Relaxed structures: Rb2NaScBr6

In Rb2NaScBr6, one Br atom in 30 (2-fold site) was replaced by S, Te or I. All runs used one cell of 50 atoms, in which the atoms and the lattice relaxed.

Rb2NaScBr6 (I4/m), relaxed in r2SCAN+rVV10 (our DFT code):
{"group": "I4/m", "cell": {"a": 7.561, "c": 11.136}, "sites": [["Br", "4e", 0, 0, 0.2614], ["Br", "8h", 0.1861, 0.7057, 0.5], ["Na", "2a", 0, 0, 0], ["Rb", "4d", 0, 0.5, 0.25], ["Sc", "2b", 0, 0, 0.5]]}

Rb2NaScBr6 (I4/m), relaxed in HSE06 (VASP):
{"group": "I4/m", "cell": {"a": 7.72, "c": 11.285}, "sites": [["Br", "4e", 0, 0, 0.2642], ["Br", "8h", 0.1841, 0.7103, 0.5], ["Na", "2a", 0, 0, 0], ["Rb", "4d", 0, 0.5, 0.25], ["Sc", "2b", 0, 0, 0.5]]}

S substituting for Br (2-fold site) in Rb2NaScBr6 (I4/m), 1 in 30, spin-polarized, relaxed in r2SCAN (our DFT code):
{"group": "I4", "cell": {"a": 17.146, "c": 11.163}, "sites": [["Br", "2a", 0, 0, 0.7387], ["Br", "8c", 0.0182, 0.8462, 0.4948], ["Br", "8c", 0.0467, 0.383, 0.4945], ["Br", "8c", 0.0534, 0.3168, 0.0015], ["Br", "8c", 0.0827, 0.8535, 0.0053], ["Br", "8c", 0.0987, 0.7034, 0.762], ["Br", "8c", 0.1013, 0.6966, 0.238], ["Br", "8c", 0.2172, 0.2466, 0.5005], ["Na", "2a", 0, 0, 0.0115], ["Na", "8c", 0.1002, 0.6995, 0.4997], ["Rb", "4b", 0, 0.5, 0.2449], ["Rb", "8c", 0.0985, 0.1971, 0.7507], ["Rb", "8c", 0.1013, 0.202, 0.2511], ["S", "2a", 0, 0, 0.2712], ["Sc", "2a", 0, 0, 0.4941], ["Sc", "8c", 0.1, 0.7001, 0.0007]]}

S substituting for Br (2-fold site) in Rb2NaScBr6 (I4/m), 1 in 30, spin-polarized, relaxed in PBEsol (our DFT code):
{"group": "I4", "cell": {"a": 16.973, "c": 11.085}, "sites": [["Br", "2a", 0, 0, 0.7386], ["Br", "8c", 0.0163, 0.8457, 0.4948], ["Br", "8c", 0.0461, 0.3859, 0.4937], ["Br", "8c", 0.054, 0.3137, 0.0011], ["Br", "8c", 0.0856, 0.854, 0.0054], ["Br", "8c", 0.099, 0.704, 0.7623], ["Br", "8c", 0.101, 0.6962, 0.2375], ["Br", "8c", 0.2141, 0.246, 0.501], ["Na", "2a", 0, 0, 0.0142], ["Na", "8c", 0.1004, 0.6992, 0.4996], ["Rb", "4b", 0, 0.5, 0.2441], ["Rb", "8c", 0.098, 0.1965, 0.7506], ["Rb", "8c", 0.101, 0.2016, 0.2513], ["S", "2a", 0, 0, 0.2727], ["Sc", "2a", 0, 0, 0.4944], ["Sc", "8c", 0.1001, 0.7001, 0.0006]]}

S substituting for Br (2-fold site) in Rb2NaScBr6 (I4/m), 1 in 30, spin-polarized, relaxed in r2SCAN+rVV10 (our DFT code):
{"group": "I4", "cell": {"a": 16.944, "c": 11.071}, "sites": [["Br", "2a", 0, 0, 0.2598], ["Br", "8c", 0.0175, 0.155, 0.5048], ["Br", "8c", 0.0455, 0.6164, 0.5057], ["Br", "8c", 0.0546, 0.6837, 0.9983], ["Br", "8c", 0.0832, 0.1454, 0.9949], ["Br", "8c", 0.0986, 0.2967, 0.2393], ["Br", "8c", 0.1015, 0.3033, 0.7607], ["Br", "8c", 0.2167, 0.7545, 0.4996], ["Na", "2a", 0, 0, 0.9888], ["Na", "8c", 0.1002, 0.3005, 0.5002], ["Rb", "4b", 0, 0.5, 0.2554], ["Rb", "8c", 0.0987, 0.8026, 0.2492], ["Rb", "8c", 0.1012, 0.7983, 0.749], ["S", "2a", 0, 0, 0.7302], ["Sc", "2a", 0, 0, 0.5056], ["Sc", "8c", 0.1, 0.3, 0.9994]]}

Te substituting for Br (2-fold site) in Rb2NaScBr6 (I4/m), 1 in 30, spin-polarized, relaxed in r2SCAN (our DFT code):
{"group": "I4", "cell": {"a": 17.112, "c": 11.333}, "sites": [["Br", "2a", 0, 0, 0.2588], ["Br", "8c", 0.0125, 0.1548, 0.4968], ["Br", "8c", 0.0461, 0.6158, 0.4999], ["Br", "8c", 0.0539, 0.6833, 0.0014], ["Br", "8c", 0.0852, 0.1469, 0.0012], ["Br", "8c", 0.0992, 0.2999, 0.7641], ["Br", "8c", 0.1005, 0.3008, 0.2362], ["Br", "8c", 0.216, 0.7541, 0.4987], ["Na", "2a", 0, 0, 0.0118], ["Na", "8c", 0.0992, 0.2991, 0.5004], ["Rb", "4b", 0, 0.5, 0.2498], ["Rb", "8c", 0.1012, 0.7988, 0.2487], ["Rb", "8c", 0.1028, 0.794, 0.7509], ["Sc", "2a", 0, 0, 0.4929], ["Sc", "8c", 0.1, 0.3, 0], ["Te", "2a", 0, 0, 0.7436]]}

Te substituting for Br (2-fold site) in Rb2NaScBr6 (I4/m), 1 in 30, spin-polarized, relaxed in PBEsol (our DFT code):
{"group": "I4", "cell": {"a": 16.938, "c": 11.245}, "sites": [["Br", "2a", 0, 0, 0.7402], ["Br", "8c", 0.0104, 0.8449, 0.5017], ["Br", "8c", 0.0455, 0.3868, 0.5004], ["Br", "8c", 0.0543, 0.314, 0.9982], ["Br", "8c", 0.0879, 0.8537, 0], ["Br", "8c", 0.0992, 0.6997, 0.2357], ["Br", "8c", 0.1008, 0.6995, 0.7643], ["Br", "8c", 0.2132, 0.2454, 0.5015], ["Na", "2a", 0, 0, 0.9883], ["Na", "8c", 0.0994, 0.7008, 0.4998], ["Rb", "4b", 0, 0.5, 0.2507], ["Rb", "8c", 0.1009, 0.2011, 0.7511], ["Rb", "8c", 0.1024, 0.2057, 0.249], ["Sc", "2a", 0, 0, 0.5063], ["Sc", "8c", 0.1001, 0.7, 0.0003], ["Te", "2a", 0, 0, 0.256]]}

Te substituting for Br (2-fold site) in Rb2NaScBr6 (I4/m), 1 in 30, spin-polarized, relaxed in r2SCAN+rVV10 (our DFT code):
{"group": "I4", "cell": {"a": 16.908, "c": 11.245}, "sites": [["Br", "2a", 0, 0, 0.2586], ["Br", "8c", 0.0118, 0.1561, 0.4974], ["Br", "8c", 0.045, 0.615, 0.4991], ["Br", "8c", 0.0552, 0.6842, 0.0015], ["Br", "8c", 0.086, 0.1454, 0.0014], ["Br", "8c", 0.099, 0.2995, 0.7626], ["Br", "8c", 0.1003, 0.3008, 0.2374], ["Br", "8c", 0.2154, 0.7551, 0.4985], ["Na", "2a", 0, 0, 0.0125], ["Na", "8c", 0.0993, 0.2992, 0.5002], ["Rb", "4b", 0, 0.5, 0.249], ["Rb", "8c", 0.101, 0.7988, 0.2491], ["Rb", "8c", 0.103, 0.7942, 0.751], ["Sc", "2a", 0, 0, 0.4937], ["Sc", "8c", 0.0999, 0.2999, 0.9998], ["Te", "2a", 0, 0, 0.7452]]}

I substituting for Br (2-fold site) in Rb2NaScBr6 (I4/m), 1 in 30, relaxed in r2SCAN (our DFT code):
{"group": "I4", "cell": {"a": 17.09, "c": 11.349}, "sites": [["Br", "2a", 0, 0, 0.7405], ["Br", "8c", 0.013, 0.8456, 0.5059], ["Br", "8c", 0.0459, 0.3845, 0.5025], ["Br", "8c", 0.054, 0.3162, 0.9983], ["Br", "8c", 0.0855, 0.8534, 0.9957], ["Br", "8c", 0.0991, 0.7018, 0.2355], ["Br", "8c", 0.1009, 0.6975, 0.7638], ["Br", "8c", 0.2155, 0.2457, 0.5001], ["I", "2a", 0, 0, 0.2557], ["Na", "2a", 0, 0, 0.9883], ["Na", "8c", 0.0994, 0.7008, 0.4998], ["Rb", "4b", 0, 0.5, 0.2523], ["Rb", "8c", 0.101, 0.203, 0.2488], ["Rb", "8c", 0.102, 0.2026, 0.7506], ["Sc", "2a", 0, 0, 0.5097], ["Sc", "8c", 0.1001, 0.7, 0.9993]]}

I substituting for Br (2-fold site) in Rb2NaScBr6 (I4/m), 1 in 30, relaxed in PBEsol (our DFT code):
{"group": "I4", "cell": {"a": 16.911, "c": 11.268}, "sites": [["Br", "2a", 0, 0, 0.74], ["Br", "8c", 0.0102, 0.8451, 0.5053], ["Br", "8c", 0.0453, 0.3872, 0.5017], ["Br", "8c", 0.0545, 0.3134, 0.9989], ["Br", "8c", 0.0883, 0.8541, 0.9969], ["Br", "8c", 0.0996, 0.7012, 0.235], ["Br", "8c", 0.1007, 0.6979, 0.7642], ["Br", "8c", 0.2127, 0.2451, 0.4997], ["I", "2a", 0, 0, 0.2559], ["Na", "2a", 0, 0, 0.9884], ["Na", "8c", 0.0994, 0.7007, 0.4998], ["Rb", "4b", 0, 0.5, 0.2515], ["Rb", "8c", 0.1005, 0.2028, 0.2491], ["Rb", "8c", 0.1021, 0.2027, 0.7508], ["Sc", "2a", 0, 0, 0.5095], ["Sc", "8c", 0.1001, 0.7, 0.9993]]}

I substituting for Br (2-fold site) in Rb2NaScBr6 (I4/m), 1 in 30, relaxed in r2SCAN+rVV10 (our DFT code):
{"group": "I4", "cell": {"a": 16.887, "c": 11.257}, "sites": [["Br", "2a", 0, 0, 0.2592], ["Br", "8c", 0.012, 0.1557, 0.495], ["Br", "8c", 0.0448, 0.6148, 0.4964], ["Br", "8c", 0.0553, 0.6845, 0.0019], ["Br", "8c", 0.0861, 0.1452, 0.0045], ["Br", "8c", 0.0986, 0.2977, 0.763], ["Br", "8c", 0.1009, 0.3026, 0.2374], ["Br", "8c", 0.215, 0.7553, 0.4996], ["I", "2a", 0, 0, 0.7458], ["Na", "2a", 0, 0, 0.0123], ["Na", "8c", 0.0993, 0.2992, 0.5002], ["Rb", "4b", 0, 0.5, 0.2465], ["Rb", "8c", 0.1015, 0.7971, 0.7514], ["Rb", "8c", 0.1017, 0.7974, 0.2496], ["Sc", "2a", 0, 0, 0.4911], ["Sc", "8c", 0.0999, 0.2999, 0.0005]]}

I substituting for Br (2-fold site) in Rb2NaScBr6 (I4/m), 1 in 30, relaxed in HSE06 (VASP):
{"group": "I4", "cell": {"a": 17.241, "c": 11.409}, "sites": [["Br", "2a", 0, 0, 0.7396], ["Br", "8c", 0.0125, 0.8468, 0.5061], ["Br", "8c", 0.0468, 0.3848, 0.5023], ["Br", "8c", 0.0528, 0.3158, 0.9983], ["Br", "8c", 0.086, 0.8522, 0.9958], ["Br", "8c", 0.0994, 0.7016, 0.2337], ["Br", "8c", 0.1012, 0.6973, 0.7654], ["Br", "8c", 0.2148, 0.2466, 0.4999], ["I", "2a", 0, 0, 0.257], ["Na", "2a", 0, 0, 0.9887], ["Na", "8c", 0.0994, 0.7009, 0.4999], ["Rb", "4b", 0, 0.5, 0.252], ["Rb", "8c", 0.1006, 0.2027, 0.2486], ["Rb", "8c", 0.102, 0.2027, 0.7508], ["Sc", "2a", 0, 0, 0.5101], ["Sc", "8c", 0.1002, 0.6998, 0.9992]]}
